Relaxed structures: C12H10N2Te2

In C12H10N2Te2, every N atom was replaced by P, As or Sb. Each began in the structure of C12H10N2Te2, and the atoms and the lattice relaxed within its symmetry.

C12H10N2Te2 (P1), relaxed in HSE06+D3 (VASP):
26
Lattice="5.3334 0.113 -0.0394 -1.4461 7.0082 -0.0427 -0.3739 -2.7873 8.4522" pbc="T T T"
C 3.956 1.476 0.065
C 2.026 3.197 1.002
C 3.654 1.535 1.429
C 0.98 4.056 1.429
N 0.116 4.743 1.77
C 2.688 2.397 1.937
Te 4.83 0.106 2.412
C 2.38 2.448 3.402
H 1.38 2.855 3.559
H 2.338 1.42 3.775
H 3.426 4.29 3.866
H -0.933 2.733 4.169
C 3.393 3.255 4.207
H 1.056 5.499 4.254
H 3.115 3.239 5.262
C 2.237 -1.45 5.354
H 1.24 -1.011 5.417
H 3.306 0.405 5.692
H 0.742 4.543 5.709
H 4.253 -1.028 5.999
C 3.252 -0.602 6.116
N 0.61 1.799 6.417
C 1.225 1.167 7.166
C 2.948 -0.503 7.58
C 1.966 0.36 8.073
Te -1.759 4.083 8.211

C12H10N2Te2 (P1), relaxed in rVV10 (our DFT code):
26
Lattice="5.2328 0.0429 0.0015 -1.509 6.9057 -0.0607 -0.2672 -2.7431 8.3859" pbc="T T T"
C 3.901 1.405 0.07
C 1.937 3.123 1.022
C 3.586 1.447 1.442
C 0.875 3.963 1.455
N -0.011 4.633 1.812
C 2.609 2.306 1.956
Te 4.757 -0.024 2.447
C 2.296 2.343 3.431
H 1.29 2.751 3.596
H 2.26 1.306 3.802
H 3.359 4.194 3.905
H -0.904 2.688 4.175
C 3.318 3.152 4.248
H 1.007 5.388 4.153
C 2.254 -1.451 5.279
H 1.26 -0.987 5.346
H 3.027 3.136 5.309
H 3.362 0.402 5.617
H 0.68 4.436 5.624
H 4.295 -1.06 5.915
C 3.296 -0.611 6.043
N 0.594 1.797 6.381
C 1.239 1.156 7.116
C 2.998 -0.516 7.518
C 1.996 0.347 8.014
Te -1.647 3.996 8.062

C12H10P2Te2 (P1), relaxed in r2SCAN+D3(BJ) (our DFT code):
26
Lattice="4.615 0.0132 -0.4403 -1.3426 8.8384 -0.2108 -0.9754 -3.8497 8.7178" pbc="T T T"
Te 3.096 8.76 -0.584
C 3.356 1.717 -0.133
C 1.708 3.797 0.667
C 0.84 4.836 1.03
C 2.963 1.84 1.204
P -0.125 5.984 1.426
C 2.153 2.875 1.643
Te 3.702 0.178 2.275
C 1.761 3.021 3.081
H 0.686 3.202 3.137
H 2.308 5.108 3.337
H 1.938 2.072 3.597
C 2.507 4.142 3.801
H 0.43 6.513 4.138
H -1.032 3.962 4.218
H 2.195 4.191 4.847
H 0.487 -1.53 5.258
C 1.392 -2.129 5.352
H -0.215 5.754 5.597
H 2.652 -0.421 5.751
P 0.183 1.852 6.088
H 3.374 -1.958 6.185
C 2.435 -1.396 6.191
C 0.699 0.773 7.08
C 2.003 -1.223 7.613
C 1.15 -0.17 8.014

C12H10P2Te2 (P1), relaxed in r2SCAN+D3(BJ)-ATM+SOC (our DFT code):
26
Lattice="4.6267 0.0226 -0.4556 -1.3297 8.888 -0.2339 -1.0092 -3.8997 8.7693" pbc="T T T"
Te 3.111 8.822 -0.621
C 3.36 1.732 -0.145
C 1.719 3.82 0.65
C 0.853 4.863 1.011
C 2.96 1.855 1.191
P -0.11 6.013 1.406
C 2.153 2.894 1.628
Te 3.686 0.189 2.269
C 1.753 3.039 3.064
H 0.679 3.231 3.112
H 2.325 5.118 3.324
H 1.918 2.086 3.577
C 2.505 4.151 3.792
H 0.434 6.553 4.145
H -1.048 3.945 4.239
H 2.18 4.205 4.833
H 0.478 -1.54 5.289
C 1.38 -2.145 5.382
H -0.222 5.785 5.594
H 2.651 -0.449 5.799
P 0.198 1.832 6.117
H 3.358 -1.994 6.229
C 2.424 -1.424 6.232
C 0.696 0.751 7.115
C 1.983 -1.254 7.653
C 1.134 -0.196 8.052

C12H10As2Te2 (P1), relaxed in rVV10 (our DFT code) (doubtful: it relaxed to a cell whose proportions differ from the given one's by over 8%):
26
Lattice="4.4105 0.0389 -0.5855 -1.2299 9.3649 -0.3993 -1.2529 -4.3209 8.8714" pbc="T T T"
C 3.141 1.79 -0.266
C 1.661 4.031 0.511
C 0.879 5.144 0.851
C 2.705 1.933 1.065
As -0.043 6.508 1.229
C 1.974 3.039 1.492
Te 3.287 0.187 2.173
C 1.504 3.188 2.915
H 0.433 3.443 2.903
H 2.175 5.24 3.25
H 1.585 2.212 3.422
C 2.266 4.253 3.719
H 0.33 6.802 3.911
H -1.077 3.97 4.38
H 1.864 4.32 4.742
H 0.271 -1.678 5.16
C 1.125 -2.357 5.298
H -0.479 6.06 5.306
H 2.504 -0.764 5.838
As 0.109 1.756 5.965
C 2.172 -1.735 6.233
H 3.064 -2.383 6.266
C 0.55 0.55 7.066
C 1.661 -1.561 7.638
Te 1.561 4.912 7.933
C 0.885 -0.425 8.017

C12H10As2Te2 (P1), relaxed in r2SCAN+D3(BJ) (our DFT code):
26
Lattice="4.5467 0.009 -0.4827 -1.3232 9.1192 -0.2834 -1.0624 -4.0617 8.8362" pbc="T T T"
Te 2.978 9.055 -0.695
C 3.278 1.764 -0.17
C 1.691 3.901 0.619
C 0.859 4.967 0.973
C 2.876 1.899 1.165
As -0.128 6.243 1.374
C 2.097 2.958 1.598
Te 3.562 0.214 2.242
C 1.685 3.107 3.03
H 0.611 3.307 3.064
H 2.26 5.183 3.308
H 1.836 2.152 3.543
C 2.432 4.213 3.773
H 0.367 6.655 4.139
H -1.041 4.019 4.26
H 2.094 4.263 4.811
H 0.409 -1.616 5.293
C 1.288 -2.249 5.414
H -0.349 5.927 5.58
H 2.595 -0.586 5.85
As 0.138 1.837 6.084
H 3.256 -2.149 6.289
C 2.336 -1.555 6.279
C 0.651 0.661 7.145
C 1.883 -1.374 7.693
C 1.06 -0.29 8.084

C12H10As2Te2 (P1), relaxed in r2SCAN+D3(BJ)-ATM+SOC (our DFT code):
26
Lattice="4.5727 0.0163 -0.494 -1.3185 9.1424 -0.3154 -1.0902 -4.1054 8.8983" pbc="T T T"
Te 3.003 9.092 -0.741
C 3.292 1.776 -0.183
C 1.701 3.913 0.602
C 0.868 4.978 0.955
C 2.88 1.908 1.15
As -0.124 6.25 1.36
C 2.098 2.966 1.58
Te 3.557 0.222 2.233
C 1.678 3.112 3.01
H 0.608 3.331 3.038
H 2.294 5.174 3.3
H 1.808 2.151 3.518
C 2.441 4.199 3.764
H 0.382 6.666 4.149
H -1.062 3.975 4.27
H 2.097 4.254 4.799
H 0.412 -1.645 5.34
C 1.296 -2.273 5.457
H -0.331 5.92 5.582
H 2.597 -0.607 5.906
As 0.162 1.821 6.127
H 3.26 -2.17 6.343
C 2.338 -1.579 6.331
C 0.655 0.639 7.192
C 1.876 -1.402 7.743
C 1.052 -0.317 8.131
